Relaxed structures: Hf2VS6

Sheets with different numbers of (0001) layers were taken from layered Hf2VS6, stacked as in the bulk. Each sheet stands free in vacuum, and its atoms and in-plane lattice relaxed.

Hf2VS6 (R-3), spin-polarized, relaxed in r2SCAN+D3(BJ):
{"group": "R-3", "cell": {"a": 6.109, "c": 17.332}, "sites": [["Hf", "6c", 0, 0, 0.333], ["S", "18f", 0.0006, 0.3194, 0.0822], ["V", "3a", 0, 0, 0]]}

Hf2VS6 (R-3), spin-polarized, relaxed in rVV10:
{"group": "R-3", "cell": {"a": 6.171, "c": 17.288}, "sites": [["Hf", "6c", 0, 0, 0.333], ["S", "18f", 0.0007, 0.3187, 0.0835], ["V", "3a", 0, 0, 0]]}

A sheet of Hf2VS6 (R-3), 1 layer, spin-polarized, relaxed in r2SCAN+D3(BJ):
9
Lattice="6.1174 0 0 -3.0587 5.2978 0 0 0 15.8881" pbc="T T F"
S 1.953 0 6.517
S -0.976 1.691 6.517
S 2.082 3.607 6.517
V 0 0 7.944
Hf 3.059 1.766 7.944
Hf 0 3.532 7.944
S 4.165 0 9.371
S 0.976 1.691 9.371
S -2.082 3.607 9.371

A sheet of Hf2VS6 (R-3), 1 layer, spin-polarized, relaxed in rVV10:
9
Lattice="6.1726 0 0 -3.0863 5.3456 0 0 0 15.8881" pbc="T T F"
S 1.965 0 6.5
S -0.983 1.702 6.5
S 2.104 3.644 6.5
V 0 0 7.944
Hf 3.086 1.782 7.944
Hf 0 3.564 7.944
S 4.207 0 9.388
S 0.983 1.702 9.388
S -2.104 3.644 9.388

A sheet of Hf2VS6 (R-3), 2 layers, spin-polarized, relaxed in r2SCAN+D3(BJ):
18
Lattice="6.1139 0 0 -3.0569 5.2948 0 0 0 21.6575" pbc="T T F"
S 1.939 0.002 6.512
S 5.143 1.679 6.512
S 2.089 3.614 6.512
Hf 3.057 1.765 7.911
Hf 0 3.53 7.904
V 0 0 8.005
S 0.979 1.7 9.363
S -2.074 3.597 9.363
S 1.095 5.292 9.363
S 2.078 0.065 12.294
S 5.019 1.767 12.294
S 2.074 3.463 12.294
Hf 0 0 13.746
V 3.057 1.765 13.653
Hf 0 3.53 13.753
S 4.028 0.086 15.146
S 1.118 1.763 15.146
S 4.025 3.445 15.146

A sheet of Hf2VS6 (R-3), 2 layers, spin-polarized, relaxed in rVV10:
18
Lattice="6.1726 0 0 -3.0863 5.3456 0 0 0 21.6575" pbc="T T F"
S 1.946 0.002 6.511
S 5.197 1.685 6.511
S 2.115 3.659 6.511
Hf 3.086 1.782 7.905
Hf 0 3.564 7.894
V 0 0 8.072
S 0.987 1.717 9.4
S -2.093 3.632 9.4
S 1.105 5.342 9.4
S 2.099 0.064 12.258
S 5.067 1.786 12.258
S 2.093 3.496 12.258
V 3.086 1.782 13.585
Hf 0 0 13.753
Hf 0 3.564 13.763
S 4.061 0.097 15.146
S 1.14 1.78 15.146
S 4.058 3.469 15.146
